Gd6CdSi2Te14 (P3)

The starting structure is that of Pr6CdSi2S14 (P3), with Pr replaced by Gd, and S replaced by Te.

VASP relaxed the atoms and the lattice in PBE+U, with PBE PAW potentials (Si, Cd, Te, Gd), a 520 eV cutoff, Gaussian smearing of 0.05 eV, U = 6 eV on Gd f and 2×2×4 k-points along the computed cell's own vectors. The spins are collinear and spin–orbit coupling is left out, so no moment has an orbital part. An atom's moment is the part within a sphere round it, so the atoms' moments needn't add up to the cell's. In a test, a search of spin orders like the one below ended with antiparallel spins for three in four known antiferromagnets, and with parallel ones for seven in eight ferromagnets.

Computing times, on virtual CPUs of a shared Intel Xeon server
Method | k-points | Work | Runs | Total CPU time
PBE+U (VASP) | 2×2×4 | 1 cell of 23 atoms, relaxed | 7 | 19 h
A total includes any relaxation, mostly from another method's geometry, and further runs for band edges, spin states, other properties or references, whose cells and meshes can differ.

The PBE+U formation energy is against the pure elements, each relaxed by the same method. It includes the fitted corrections of Wang et al. (2021) that the Materials Project uses: −0.422 eV for each Te. In a test on known compounds, such values lay typically 0.05 eV per atom from measured enthalpies, and over 0.18 in one case of ten. It doesn't show whether the crystal is stable against other compounds.

Property | Method and value
Net spin moment of the 23-atom cell | PBE+U gives 0.00 μB
Formation energy | PBE+U gives −1.192 eV/atom
Volume | PBE+U gives 31.00 Å³ per atom

In PBE+U the state given has antiparallel spins that cancel, and a gap at the computed k-points. Its spins started with sizes of 7 μB on Gd. The crystal was first relaxed from a start with parallel spins, and two other patterns of signs were then tried at that geometry. The lower lay 1 meV per atom of Gd below the first state, so it was relaxed in its turn and is the one given. The first had parallel spins, with a net moment of 42.00 μB for this cell. So small a difference leaves the true order open. The relaxation kept the symmetry of the atoms and their starting spins. Any distortions of under 0.02 Å were then averaged out.

The crystal is trigonal (P3). Its 23-atom cell in extended XYZ format, in Å:
23
Lattice="11.2358 0 0 -5.6179 9.7305 0 0 0 6.5206" pbc="T T T"
Si 0 0 1.067
Si 5.618 3.243 4.305
Cd 0 6.487 3.407
Te 0 0 3.58
Te 5.618 3.243 0.302
Te -2.37 7.455 1.825
Te 2.024 8.055 1.825
Te 0.346 3.95 1.825
Te 2.4 5.53 5.051
Te -2.028 4.887 5.051
Te -0.371 9.043 5.051
Te 2.17 0.845 0.009
Te 5.265 7.429 0.009
Te 9.419 1.457 0.009
Te 3.443 2.403 3.253
Te 5.977 5.548 3.253
Te 7.434 1.78 3.253
Gd -3.268 7.778 4.853
Gd 2.752 8.672 4.853
Gd 0.516 3.011 4.853
Gd 3.276 5.196 1.621
Gd 8.48 4.295 1.621
Gd 5.098 0.239 1.621

Spin moments in μB, in the same order of atoms:
PBE+U: 0.00 0.00 0.00 −0.03 0.03 0.01 0.01 0.01 0.00 0.00 0.00 −0.02 −0.02 −0.02 0.02 0.02 0.02 6.90 6.90 6.90 −6.90 −6.90 −6.90